Relaxed structures: IrAl3

In IrAl3, every Ir atom was replaced by Ni, Ru or Pt. Each began in the structure of IrAl3, and the atoms and the lattice relaxed within its symmetry.

IrAl3 (P63/mmc), relaxed in r2SCAN (VASP):
{"group": "P6_3/mmc", "cell": {"a": 4.269, "c": 7.739}, "sites": [["Al", "2b", 0, 0, 0.25], ["Al", "4f", "1/3", "2/3", 0.5799], ["Ir", "2c", "1/3", "2/3", 0.25]]}

IrAl3 (P63/mmc), relaxed in LDA (GPAW):
{"group": "P6_3/mmc", "cell": {"a": 4.24, "c": 7.688}, "sites": [["Al", "2b", 0, 0, 0.25], ["Al", "4f", "1/3", "2/3", 0.579], ["Ir", "2c", "1/3", "2/3", 0.25]]}

IrAl3 (P63/mmc), relaxed in rSCAN (VASP):
{"group": "P6_3/mmc", "cell": {"a": 4.265, "c": 7.735}, "sites": [["Al", "2b", 0, 0, 0.25], ["Al", "4f", "1/3", "2/3", 0.5795], ["Ir", "2c", "1/3", "2/3", 0.25]]}

IrAl3 (P63/mmc), relaxed in TM (VASP):
{"group": "P6_3/mmc", "cell": {"a": 4.256, "c": 7.712}, "sites": [["Al", "2b", 0, 0, 0.25], ["Al", "4f", "1/3", "2/3", 0.5793], ["Ir", "2c", "1/3", "2/3", 0.25]]}

IrAl3 (P63/mmc), relaxed in HSE06 (VASP):
{"group": "P6_3/mmc", "cell": {"a": 4.265, "c": 7.723}, "sites": [["Al", "2b", 0, 0, 0.25], ["Al", "4f", "1/3", "2/3", 0.5795], ["Ir", "2c", "1/3", "2/3", 0.25]]}

IrAl3 (P63/mmc), relaxed in HSE03 (VASP):
{"group": "P6_3/mmc", "cell": {"a": 4.266, "c": 7.728}, "sites": [["Al", "2b", 0, 0, 0.25], ["Al", "4f", "1/3", "2/3", 0.5794], ["Ir", "2c", "1/3", "2/3", 0.25]]}

NiAl3 (P63/mmc), unstable to distortion according to a learned potential, relaxed in r2SCAN (VASP):
{"group": "P6_3/mmc", "cell": {"a": 4.164, "c": 7.523}, "sites": [["Al", "2b", 0, 0, 0.25], ["Al", "4f", "1/3", "2/3", 0.5753], ["Ni", "2c", "1/3", "2/3", 0.25]]}

NiAl3 (P63/mmc), unstable to distortion according to a learned potential, relaxed in PBEsol (VASP):
{"group": "P6_3/mmc", "cell": {"a": 4.177, "c": 7.537}, "sites": [["Al", "2b", 0, 0, 0.25], ["Al", "4f", "1/3", "2/3", 0.5749], ["Ni", "2c", "1/3", "2/3", 0.25]]}

NiAl3 (P63/mmc), unstable to distortion according to a learned potential, relaxed in LDA (GPAW):
{"group": "P6_3/mmc", "cell": {"a": 4.139, "c": 7.467}, "sites": [["Al", "2b", 0, 0, 0.25], ["Al", "4f", "1/3", "2/3", 0.5748], ["Ni", "2c", "1/3", "2/3", 0.25]]}

NiAl3 (P63/mmc), unstable to distortion according to a learned potential, relaxed in rSCAN (VASP):
{"group": "P6_3/mmc", "cell": {"a": 4.161, "c": 7.525}, "sites": [["Al", "2b", 0, 0, 0.25], ["Al", "4f", "1/3", "2/3", 0.5753], ["Ni", "2c", "1/3", "2/3", 0.25]]}

NiAl3 (P63/mmc), unstable to distortion according to a learned potential, relaxed in TM (VASP):
{"group": "P6_3/mmc", "cell": {"a": 4.159, "c": 7.49}, "sites": [["Al", "2b", 0, 0, 0.25], ["Al", "4f", "1/3", "2/3", 0.5754], ["Ni", "2c", "1/3", "2/3", 0.25]]}

NiAl3 (P63/mmc), unstable to distortion according to a learned potential, relaxed in HSE06 (VASP):
{"group": "P6_3/mmc", "cell": {"a": 4.189, "c": 7.482}, "sites": [["Al", "2b", 0, 0, 0.25], ["Al", "4f", "1/3", "2/3", 0.5745], ["Ni", "2c", "1/3", "2/3", 0.25]]}

NiAl3 (P63/mmc), unstable to distortion according to a learned potential, relaxed in HSE03 (VASP):
{"group": "P6_3/mmc", "cell": {"a": 4.189, "c": 7.498}, "sites": [["Al", "2b", 0, 0, 0.25], ["Al", "4f", "1/3", "2/3", 0.5746], ["Ni", "2c", "1/3", "2/3", 0.25]]}

RuAl3 (P63/mmc), relaxed in rSCAN (VASP):
{"group": "P6_3/mmc", "cell": {"a": 4.202, "c": 7.944}, "sites": [["Al", "2b", 0, 0, 0.25], ["Al", "4f", "1/3", "2/3", 0.5784], ["Ru", "2c", "1/3", "2/3", 0.25]]}

RuAl3 (P63/mmc), relaxed in TM (VASP):
{"group": "P6_3/mmc", "cell": {"a": 4.201, "c": 7.909}, "sites": [["Al", "2b", 0, 0, 0.25], ["Al", "4f", "1/3", "2/3", 0.5784], ["Ru", "2c", "1/3", "2/3", 0.25]]}

RuAl3 (P63/mmc), relaxed in HSE06 (VASP):
{"group": "P6_3/mmc", "cell": {"a": 4.192, "c": 7.942}, "sites": [["Al", "2b", 0, 0, 0.25], ["Al", "4f", "1/3", "2/3", 0.5777], ["Ru", "2c", "1/3", "2/3", 0.25]]}

RuAl3 (P63/mmc), relaxed in HSE03 (VASP):
{"group": "P6_3/mmc", "cell": {"a": 4.195, "c": 7.942}, "sites": [["Al", "2b", 0, 0, 0.25], ["Al", "4f", "1/3", "2/3", 0.5777], ["Ru", "2c", "1/3", "2/3", 0.25]]}

PtAl3 (P63/mmc), unstable to distortion according to a learned potential, relaxed in r2SCAN (VASP):
{"group": "P6_3/mmc", "cell": {"a": 4.367, "c": 7.619}, "sites": [["Al", "2b", 0, 0, 0.25], ["Al", "4f", "1/3", "2/3", 0.5788], ["Pt", "2c", "1/3", "2/3", 0.25]]}

PtAl3 (P63/mmc), unstable to distortion according to a learned potential, relaxed in PBEsol (VASP):
{"group": "P6_3/mmc", "cell": {"a": 4.381, "c": 7.607}, "sites": [["Al", "2b", 0, 0, 0.25], ["Al", "4f", "1/3", "2/3", 0.5789], ["Pt", "2c", "1/3", "2/3", 0.25]]}

PtAl3 (P63/mmc), unstable to distortion according to a learned potential, relaxed in LDA (GPAW):
{"group": "P6_3/mmc", "cell": {"a": 4.355, "c": 7.557}, "sites": [["Al", "2b", 0, 0, 0.25], ["Al", "4f", "1/3", "2/3", 0.5791], ["Pt", "2c", "1/3", "2/3", 0.25]]}

PtAl3 (P63/mmc), unstable to distortion according to a learned potential, relaxed in rSCAN (VASP):
{"group": "P6_3/mmc", "cell": {"a": 4.37, "c": 7.612}, "sites": [["Al", "2b", 0, 0, 0.25], ["Al", "4f", "1/3", "2/3", 0.5789], ["Pt", "2c", "1/3", "2/3", 0.25]]}

PtAl3 (P63/mmc), unstable to distortion according to a learned potential, relaxed in TM (VASP):
{"group": "P6_3/mmc", "cell": {"a": 4.357, "c": 7.596}, "sites": [["Al", "2b", 0, 0, 0.25], ["Al", "4f", "1/3", "2/3", 0.5791], ["Pt", "2c", "1/3", "2/3", 0.25]]}

PtAl3 (P63/mmc), unstable to distortion according to a learned potential, relaxed in HSE06 (VASP):
{"group": "P6_3/mmc", "cell": {"a": 4.396, "c": 7.568}, "sites": [["Al", "2b", 0, 0, 0.25], ["Al", "4f", "1/3", "2/3", 0.579], ["Pt", "2c", "1/3", "2/3", 0.25]]}

PtAl3 (P63/mmc), unstable to distortion according to a learned potential, relaxed in HSE03 (VASP):
{"group": "P6_3/mmc", "cell": {"a": 4.397, "c": 7.576}, "sites": [["Al", "2b", 0, 0, 0.25], ["Al", "4f", "1/3", "2/3", 0.579], ["Pt", "2c", "1/3", "2/3", 0.25]]}

NiAl3 (P63/mmc), held on the lattice of IrAl3, relaxed in r2SCAN (VASP):
{"group": "P6_3/mmc", "cell": {"a": 4.269, "c": 7.739}, "sites": [["Al", "2b", 0, 0, 0.25], ["Al", "4f", "1/3", "2/3", 0.5754], ["Ni", "2c", "1/3", "2/3", 0.25]]}

NiAl3 (P63/mmc), held on the lattice of IrAl3, relaxed in PBEsol (VASP):
{"group": "P6_3/mmc", "cell": {"a": 4.268, "c": 7.738}, "sites": [["Al", "2b", 0, 0, 0.25], ["Al", "4f", "1/3", "2/3", 0.5749], ["Ni", "2c", "1/3", "2/3", 0.25]]}

NiAl3 (P63/mmc), held on the lattice of IrAl3, relaxed in LDA (GPAW):
{"group": "P6_3/mmc", "cell": {"a": 4.24, "c": 7.688}, "sites": [["Al", "2b", 0, 0, 0.25], ["Al", "4f", "1/3", "2/3", 0.5746], ["Ni", "2c", "1/3", "2/3", 0.25]]}

NiAl3 (P63/mmc), held on the lattice of IrAl3, relaxed in rSCAN (VASP):
{"group": "P6_3/mmc", "cell": {"a": 4.265, "c": 7.735}, "sites": [["Al", "2b", 0, 0, 0.25], ["Al", "4f", "1/3", "2/3", 0.5753], ["Ni", "2c", "1/3", "2/3", 0.25]]}

NiAl3 (P63/mmc), held on the lattice of IrAl3, relaxed in TM (VASP):
{"group": "P6_3/mmc", "cell": {"a": 4.256, "c": 7.712}, "sites": [["Al", "2b", 0, 0, 0.25], ["Al", "4f", "1/3", "2/3", 0.5754], ["Ni", "2c", "1/3", "2/3", 0.25]]}

NiAl3 (P63/mmc), held on the lattice of IrAl3, relaxed in HSE06 (VASP):
{"group": "P6_3/mmc", "cell": {"a": 4.265, "c": 7.723}, "sites": [["Al", "2b", 0, 0, 0.25], ["Al", "4f", "1/3", "2/3", 0.5747], ["Ni", "2c", "1/3", "2/3", 0.25]]}

NiAl3 (P63/mmc), held on the lattice of IrAl3, relaxed in HSE03 (VASP):
{"group": "P6_3/mmc", "cell": {"a": 4.266, "c": 7.728}, "sites": [["Al", "2b", 0, 0, 0.25], ["Al", "4f", "1/3", "2/3", 0.5747], ["Ni", "2c", "1/3", "2/3", 0.25]]}
